Relaxed structures: AgZn2AlS4

In AgZn2AlS4, a fraction x of the Zn atoms was replaced by Cd. Every composition used one cell of 8 atoms with 2 of these sites, and the atoms and the lattice relaxed.

AgZn2AlS4 (I-42m), relaxed in PBEsol (VASP):
{"group": "I-42m", "cell": {"a": 5.477, "c": 10.64}, "sites": [["Ag", "2a", 0, 0, 0], ["Al", "2b", 0, 0, 0.5], ["S", "8i", 0.2325, 0.2325, 0.6285], ["Zn", "4d", 0, 0.5, 0.25]]}

AgZn2AlS4 (I-42m), relaxed in LDA (Quantum ESPRESSO):
{"group": "I-42m", "cell": {"a": 5.409, "c": 10.559}, "sites": [["Ag", "2a", 0, 0, 0], ["Al", "2b", 0, 0, 0.5], ["S", "8i", 0.2335, 0.2335, 0.6288], ["Zn", "4d", 0, 0.5, 0.25]]}

AgZn2AlS4 (I-42m), relaxed in r2SCAN-L (VASP):
{"group": "I-42m", "cell": {"a": 5.555, "c": 10.602}, "sites": [["Ag", "2a", 0, 0, 0], ["Al", "2b", 0, 0, 0.5], ["S", "8i", 0.2277, 0.2277, 0.6288], ["Zn", "4d", 0, 0.5, 0.25]]}

AgZn2AlS4 (I-42m), relaxed in CAM-B3LYP (VASP):
{"group": "I-42m", "cell": {"a": 5.574, "c": 10.69}, "sites": [["Ag", "2a", 0, 0, 0], ["Al", "2b", 0, 0, 0.5], ["S", "8i", 0.227, 0.227, 0.6284], ["Zn", "4d", 0, 0.5, 0.25]]}

AgZn2AlS4 (I-42m), relaxed in HSE06 (VASP):
{"group": "I-42m", "cell": {"a": 5.562, "c": 10.657}, "sites": [["Ag", "2a", 0, 0, 0], ["Al", "2b", 0, 0, 0.5], ["S", "8i", 0.2284, 0.2284, 0.6281], ["Zn", "4d", 0, 0.5, 0.25]]}

AgZnCdAlS4 (I-4), relaxed in LDA (Quantum ESPRESSO):
{"group": "I-4", "cell": {"a": 5.554, "c": 10.653}, "sites": [["Ag", "2a", 0, 0, 0], ["Al", "2b", 0, 0, 0.5], ["Cd", "2d", 0, 0.5, 0.75], ["S", "8g", 0.2175, 0.752, 0.3779], ["Zn", "2c", 0, 0.5, 0.25]]}

AgZnCdAlS4 (I-4), relaxed in r2SCAN (GPAW):
{"group": "I-4", "cell": {"a": 5.699, "c": 10.701}, "sites": [["Ag", "2a", 0, 0, 0], ["Al", "2b", 0, 0, 0.5], ["Cd", "2d", 0, 0.5, 0.75], ["S", "8g", 0.2121, 0.7566, 0.3772], ["Zn", "2c", 0, 0.5, 0.25]]}

AgZnCdAlS4 (I-4), relaxed in r2SCAN-L (VASP):
{"group": "I-4", "cell": {"a": 5.722, "c": 10.666}, "sites": [["Ag", "2a", 0, 0, 0], ["Al", "2b", 0, 0, 0.5], ["Cd", "2d", 0, 0.5, 0.75], ["S", "8g", 0.2103, 0.7577, 0.378], ["Zn", "2c", 0, 0.5, 0.25]]}

AgZnCdAlS4 (I-4), relaxed in CAM-B3LYP (VASP):
{"group": "I-4", "cell": {"a": 5.722, "c": 10.803}, "sites": [["Ag", "2a", 0, 0, 0], ["Al", "2b", 0, 0, 0.5], ["Cd", "2d", 0, 0.5, 0.75], ["S", "8g", 0.2112, 0.7602, 0.3775], ["Zn", "2c", 0, 0.5, 0.25]]}

AgZnCdAlS4 (I-4), relaxed in HSE06 (VASP):
{"group": "I-4", "cell": {"a": 5.711, "c": 10.763}, "sites": [["Ag", "2a", 0, 0, 0], ["Al", "2b", 0, 0, 0.5], ["Cd", "2d", 0, 0.5, 0.75], ["S", "8g", 0.2126, 0.7585, 0.378], ["Zn", "2c", 0, 0.5, 0.25]]}

AgCd2AlS4 (I-42m), relaxed in PBEsol (VASP):
{"group": "I-42m", "cell": {"a": 5.736, "c": 11.03}, "sites": [["Ag", "2a", 0, 0, 0], ["Al", "2b", 0, 0, 0.5], ["Cd", "4d", 0, 0.5, 0.25], ["S", "8i", 0.2311, 0.2311, 0.6151]]}

AgCd2AlS4 (I-42m), relaxed in LDA (Quantum ESPRESSO):
{"group": "I-42m", "cell": {"a": 5.661, "c": 10.938}, "sites": [["Ag", "2a", 0, 0, 0], ["Al", "2b", 0, 0, 0.5], ["Cd", "4d", 0, 0.5, 0.25], ["S", "8i", 0.2324, 0.2324, 0.6153]]}

AgCd2AlS4 (I-42m), relaxed in r2SCAN-L (VASP):
{"group": "I-42m", "cell": {"a": 5.842, "c": 10.962}, "sites": [["Ag", "2a", 0, 0, 0], ["Al", "2b", 0, 0, 0.5], ["Cd", "4d", 0, 0.5, 0.25], ["S", "8i", 0.2256, 0.2256, 0.6151]]}

AgCd2AlS4 (I-42m), relaxed in CAM-B3LYP (VASP):
{"group": "I-42m", "cell": {"a": 5.84, "c": 11.072}, "sites": [["Ag", "2a", 0, 0, 0], ["Al", "2b", 0, 0, 0.5], ["Cd", "4d", 0, 0.5, 0.25], ["S", "8i", 0.2245, 0.2245, 0.6165]]}
